Ir3Zn (I4/mmm)

The starting structure is a calculated one from the Alexandria database (agm002193647).

How was it computed?
Our DFT code relaxed the cell in r2SCAN, with our DFT code's soft PAW datasets, plane waves to 500 eV, Gaussian smearing of 0.1 eV. A copy was also relaxed with the hybrid HSE06 (our DFT code).

Computing times, on virtual CPUs of a shared Intel Xeon server
Method | k-points | One run
r2SCAN (our DFT code) | 14×14×14 | 2.1 min on 1 CPU
r2SCAN-L (VASP) | 14×14×14 | not given
r2SCAN+SOC (our DFT code) | 14×14×14 | 3 min on 8 CPUs
HSE06 (our DFT code) | 11×11×11 | 60 s on 8 CPUs
HISS+SOC (our DFT code) | 11×11×11 | 4 min on 16 CPUs
One run is the wall time to compute the 4-atom cell from scratch, at fixed geometry with those k-points, plus any analysis of its bands, orbitals and charges, which differs between methods.

The plasma energy is the unscreened one, from the bands' slopes on the Fermi surface, which was sampled on a fine grid of its own, and not on the k-mesh. It is not the plasmon's energy, which is shifted by transitions between bands. Among metals that have been measured, Drude fits to optical data mostly come within 10% of such values for simple and noble metals. They are up to about 40% lower for transition metals and their compounds, and lower still for strongly correlated ones. The mean over directions is a root mean square. Spin-orbit coupling can matter with Ir: in tests on metals with 5d elements, it lowered the plasma energy by 5% typically and 17% at most. The resistivity is only the part that phonons cause in a perfect, ordered crystal, by the Boltzmann equation with harmonic phonons and no thermal expansion. In tests, half of 74 compounds measured 1.1 to 2 times r2SCAN's value, or 1.2 to 2.1 times PBEsol's, in part from their defects. A quarter measured more, carbides often several times as much, and a few about a third less than was computed. Spin-orbit coupling is left out, and can matter with Ir: in tests with Ta, W, Re, Ir and Pt, leaving it out put the resistivity 4 to 36% low. The mean over directions is the inverse of the mean conductivity, and is near a polycrystal's value. HSE06 tends to make a metal's bands too wide and its moments too large, so a GGA is often nearer to measurement.

What does the calculation predict?
Method | Formation energy (eV/atom) | Volume per atom (Å³) | Resistivity from phonons at 300 K (mean over directions), in μΩ cm | Drude plasma energy (mean over directions), in eV
r2SCAN | −0.074 | 13.97 | 9.4 | 5.18
HSE06 | −0.100 | 13.86 | n/a | n/a

It has no band gap in r2SCAN, and the states at the Fermi level are mainly Ir d. It has none in HSE06 or HISS+SOC either.

What is known of its stability?
At 0 K, r2SCAN finds no imaginary vibration in a supercell of 500 atoms.

Where are the atoms?
The crystal is tetragonal (I4/mmm). Its primitive cell in extended XYZ format, in Å:
4
Lattice="-1.9196 1.9196 3.7924 1.9196 -1.9196 3.7924 1.9196 1.9196 -3.7924" pbc="T T T"
Zn 0 0 3.792
Ir 0 0 0
Ir 0 1.92 1.896
Ir 1.92 0 1.896